Relaxed structures: GeBi2Se4

Sheets with different numbers of (0001) layers were taken from layered GeBi2Se4, stacked as in the bulk. Each sheet stands free in vacuum, and its atoms and in-plane lattice relaxed.

A sheet of GeBi2Se4 (R3m), 2 layers, relaxed in r2SCAN+rVV10 (VASP):
14
Lattice="4.0599 0 0 -2.0299 3.5159 0 0 0 36.6534" pbc="T T F"
Se 0 0 6.266
Ge 2.03 1.172 7.484
Se 0 2.344 9.729
Bi 0 0 11.352
Se 2.03 1.172 13.308
Bi 0 2.344 15.3
Se 0 0 16.896
Se 2.03 1.172 19.748
Ge 0 2.344 20.971
Se 0 0 23.19
Bi 2.03 1.172 24.812
Se 0 2.344 26.768
Bi 0 0 28.754
Se 2.03 1.172 30.343
